Relaxed structures: Cr2S3

One point defect at a time was put into Cr2S3: Cr vacancy (site 2 of 3); Cr vacancy (site 3 of 3); Cr interstitial. The perfect cell has 30 atoms. Its lattice was held, and the atoms relaxed.

A neutral Cr vacancy (site 2 of 3) in Cr2S3 (R-3), 30-atom cell, spin-polarized, relaxed in LDA:
{"group": "P-3", "cell": {"a": 5.673, "c": 15.96}, "sites": [["Cr", "1a", 0, 0, 0], ["Cr", "2c", 0, 0, 0.3366], ["Cr", "2d", "1/3", "2/3", 0.1693], ["Cr", "2d", "1/3", "2/3", 0.3388], ["Cr", "2d", "1/3", "2/3", 0.6668], ["Cr", "2d", "1/3", "2/3", 0.9978], ["S", "6g", 0.0005, 0.6663, 0.9153], ["S", "6g", 0.001, 0.6705, 0.2498], ["S", "6g", 0.0013, 0.3319, 0.4189]]}

A neutral Cr vacancy (site 3 of 3) in Cr2S3 (R-3), 30-atom cell, spin-polarized, relaxed in LDA:
{"group": "P-3", "cell": {"a": 5.673, "c": 15.96}, "sites": [["Cr", "1b", 0, 0, 0.5], ["Cr", "2c", 0, 0, 0.329], ["Cr", "2d", "1/3", "2/3", 0.1594], ["Cr", "2d", "1/3", "2/3", 0.3331], ["Cr", "2d", "1/3", "2/3", 0.669], ["Cr", "2d", "1/3", "2/3", 0.9993], ["S", "6g", 0.0001, 0.667, 0.2463], ["S", "6g", 0.001, 0.3336, 0.4162], ["S", "6g", 0.0032, 0.3329, 0.081]]}

A neutral Cr interstitial in Cr2S3 (R-3), 30-atom cell, spin-polarized, relaxed in LDA:
31
Lattice="0 4.913 2.8365 0 -4.913 2.8365 15.9597 0 0" pbc="T T T"
Cr 2.596 0 0
Cr 5.424 0 0
Cr 8.005 0 0
Cr 10.712 0 0
Cr 15.863 0 0
S 6.708 -1.657 0.958
S 12.001 1.638 0.956
S 1.329 1.667 0.966
S 3.984 0.008 1.902
S 9.302 0.002 1.888
S 14.569 0.002 1.901
S 3.984 3.262 1.892
S 9.302 3.277 1.894
S 14.569 3.266 1.888
Cr 2.646 -1.638 2.836
Cr 5.41 -1.638 2.836
Cr 10.655 -1.638 2.836
Cr 15.811 -1.638 2.836
Cr 5.358 1.638 2.836
Cr 10.591 1.638 2.836
Cr 13.291 1.638 2.836
Cr 15.944 1.638 2.836
S 1.329 0.004 3.747
S 6.708 -3.255 3.793
S 6.708 -0.001 3.759
S 12.001 0.008 3.776
S 1.329 3.243 3.797
S 12.001 3.266 3.777
S 3.984 1.644 4.715
S 9.302 1.634 4.728
S 14.569 1.645 4.721
